Relaxed structures: Ce2O2Cl5

Biaxial strain was applied to Ce2O2Cl5 in the (010) plane. Positive strain is tensile. Indices refer to the conventional cell of the ordered crystal (Cmmm). The atoms and the rest of the lattice relaxed, so that the only stress is the imposed one.

Ce2O2Cl5 (Cmmm), unstable to distortion according to a learned potential, relaxed in r2SCAN (our DFT code):
{"group": "Cmmm", "cell": {"a": 8.503, "b": 13.926, "c": 4.118}, "sites": [["Ce", "4i", 0, 0.2061, 0], ["Cl", "2a", 0, 0, 0], ["Cl", "8p", 0.1959, 0.3679, 0], ["O", "4j", 0, 0.2049, 0.5]]}

Ce2O2Cl5 (Cmmm), unstable to distortion according to a learned potential, relaxed in r2SCAN+D3(BJ)-ATM (our DFT code):
{"group": "Cmmm", "cell": {"a": 8.459, "b": 13.823, "c": 4.111}, "sites": [["Ce", "4i", 0, 0.2063, 0], ["Cl", "2a", 0, 0, 0], ["Cl", "8p", 0.1952, 0.3694, 0], ["O", "4j", 0, 0.2051, 0.5]]}

Ce2O2Cl5 (Cmmm), unstable to distortion according to a learned potential, relaxed in MS0 (VASP):
{"group": "Cmmm", "cell": {"a": 8.476, "b": 13.947, "c": 4.11}, "sites": [["Ce", "4i", 0, 0.2064, 0], ["Cl", "2a", 0, 0, 0], ["Cl", "8p", 0.1962, 0.3678, 0], ["O", "4j", 0, 0.2052, 0.5]]}

Ce2O2Cl5 (Cmmm), -0.75% biaxial strain in the (010) plane, relaxed in r2SCAN (our DFT code):
{"group": "Cmmm", "cell": {"a": 8.441, "b": 13.973, "c": 4.087}, "sites": [["Ce", "4i", 0, 0.2054, 0], ["Cl", "2a", 0, 0, 0], ["Cl", "8p", 0.1943, 0.3681, 0], ["O", "4j", 0, 0.2042, 0.5]]}

Ce2O2Cl5 (Cmmm), -0.75% biaxial strain in the (010) plane, relaxed in PBEsol (our DFT code):
{"group": "Cmmm", "cell": {"a": 8.288, "b": 13.78, "c": 4.081}, "sites": [["Ce", "4i", 0, 0.2045, 0], ["Cl", "2a", 0, 0, 0], ["Cl", "8p", 0.1923, 0.369, 0], ["O", "4j", 0, 0.2036, 0.5]]}

Ce2O2Cl5 (Cmmm), -0.75% biaxial strain in the (010) plane, relaxed in r2SCAN+D3(BJ)-ATM (our DFT code):
{"group": "Cmmm", "cell": {"a": 8.396, "b": 13.872, "c": 4.08}, "sites": [["Ce", "4i", 0, 0.2056, 0], ["Cl", "2a", 0, 0, 0], ["Cl", "8p", 0.1936, 0.3696, 0], ["O", "4j", 0, 0.2043, 0.5]]}

Ce2O2Cl5 (Cmmm), -0.75% biaxial strain in the (010) plane, relaxed in MS0 (VASP):
{"group": "Cmmm", "cell": {"a": 8.413, "b": 13.994, "c": 4.079}, "sites": [["Ce", "4i", 0, 0.2056, 0], ["Cl", "2a", 0, 0, 0], ["Cl", "8p", 0.1945, 0.368, 0], ["O", "4j", 0, 0.2044, 0.5]]}

Ce2O2Cl5 (Cmmm), -1.5% biaxial strain in the (010) plane, relaxed in r2SCAN (our DFT code):
{"group": "Cmmm", "cell": {"a": 8.377, "b": 14.021, "c": 4.057}, "sites": [["Ce", "4i", 0, 0.2046, 0], ["Cl", "2a", 0, 0, 0], ["Cl", "8p", 0.1927, 0.3683, 0], ["O", "4j", 0, 0.2035, 0.5]]}

Ce2O2Cl5 (Cmmm), -1.5% biaxial strain in the (010) plane, relaxed in PBEsol (our DFT code):
{"group": "Cmmm", "cell": {"a": 8.225, "b": 13.83, "c": 4.05}, "sites": [["Ce", "4i", 0, 0.2037, 0], ["Cl", "2a", 0, 0, 0], ["Cl", "8p", 0.1907, 0.3691, 0], ["O", "4j", 0, 0.203, 0.5]]}

Ce2O2Cl5 (Cmmm), -1.5% biaxial strain in the (010) plane, relaxed in r2SCAN+D3(BJ)-ATM (our DFT code):
{"group": "Cmmm", "cell": {"a": 8.332, "b": 13.919, "c": 4.049}, "sites": [["Ce", "4i", 0, 0.2048, 0], ["Cl", "2a", 0, 0, 0], ["Cl", "8p", 0.1921, 0.3697, 0], ["O", "4j", 0, 0.2037, 0.5]]}

Ce2O2Cl5 (Cmmm), -1.5% biaxial strain in the (010) plane, relaxed in MS0 (VASP):
{"group": "Cmmm", "cell": {"a": 8.349, "b": 14.041, "c": 4.048}, "sites": [["Ce", "4i", 0, 0.2047, 0], ["Cl", "2a", 0, 0, 0], ["Cl", "8p", 0.1929, 0.3682, 0], ["O", "4j", 0, 0.2036, 0.5]]}

Ce2O2Cl5 (Cmmm), -2.25% biaxial strain in the (010) plane, relaxed in r2SCAN (our DFT code):
{"group": "Cmmm", "cell": {"a": 8.313, "b": 14.071, "c": 4.026}, "sites": [["Ce", "4i", 0, 0.2038, 0], ["Cl", "2a", 0, 0, 0], ["Cl", "8p", 0.1912, 0.3684, 0], ["O", "4j", 0, 0.2029, 0.5]]}

Ce2O2Cl5 (Cmmm), -2.25% biaxial strain in the (010) plane, relaxed in PBEsol (our DFT code):
{"group": "Cmmm", "cell": {"a": 8.163, "b": 13.874, "c": 4.019}, "sites": [["Ce", "4i", 0, 0.203, 0], ["Cl", "2a", 0, 0, 0], ["Cl", "8p", 0.1892, 0.3693, 0], ["O", "4j", 0, 0.2025, 0.5]]}

Ce2O2Cl5 (Cmmm), -2.25% biaxial strain in the (010) plane, relaxed in r2SCAN+D3(BJ)-ATM (our DFT code):
{"group": "Cmmm", "cell": {"a": 8.269, "b": 13.965, "c": 4.018}, "sites": [["Ce", "4i", 0, 0.2041, 0], ["Cl", "2a", 0, 0, 0], ["Cl", "8p", 0.1906, 0.3699, 0], ["O", "4j", 0, 0.2032, 0.5]]}

Ce2O2Cl5 (Cmmm), -2.25% biaxial strain in the (010) plane, relaxed in MS0 (VASP):
{"group": "Cmmm", "cell": {"a": 8.286, "b": 14.086, "c": 4.018}, "sites": [["Ce", "4i", 0, 0.2039, 0], ["Cl", "2a", 0, 0, 0], ["Cl", "8p", 0.1913, 0.3683, 0], ["O", "4j", 0, 0.2031, 0.5]]}

Ce2O2Cl5 (Cmmm), -2.25% biaxial strain in the (010) plane, other dimensions held, relaxed in r2SCAN (our DFT code):
{"group": "Cmmm", "cell": {"a": 8.313, "b": 13.925, "c": 4.026}, "sites": [["Ce", "4i", 0, 0.2046, 0], ["Cl", "2a", 0, 0, 0], ["Cl", "8p", 0.1916, 0.3699, 0], ["O", "4j", 0, 0.2034, 0.5]]}

Ce2O2Cl5 (Cmmm), -2.25% biaxial strain in the (010) plane, other dimensions held, relaxed in PBEsol (our DFT code):
{"group": "Cmmm", "cell": {"a": 8.163, "b": 13.726, "c": 4.019}, "sites": [["Ce", "4i", 0, 0.204, 0], ["Cl", "2a", 0, 0, 0], ["Cl", "8p", 0.1899, 0.3708, 0], ["O", "4j", 0, 0.2031, 0.5]]}

Ce2O2Cl5 (Cmmm), -2.25% biaxial strain in the (010) plane, other dimensions held, relaxed in r2SCAN+D3(BJ)-ATM (our DFT code):
{"group": "Cmmm", "cell": {"a": 8.269, "b": 13.823, "c": 4.018}, "sites": [["Ce", "4i", 0, 0.2049, 0], ["Cl", "2a", 0, 0, 0], ["Cl", "8p", 0.1911, 0.3713, 0], ["O", "4j", 0, 0.2036, 0.5]]}

Ce2O2Cl5 (Cmmm), -2.25% biaxial strain in the (010) plane, other dimensions held, relaxed in MS0 (VASP):
{"group": "Cmmm", "cell": {"a": 8.286, "b": 13.947, "c": 4.018}, "sites": [["Ce", "4i", 0, 0.2047, 0], ["Cl", "2a", 0, 0, 0], ["Cl", "8p", 0.1917, 0.3697, 0], ["O", "4j", 0, 0.2035, 0.5]]}
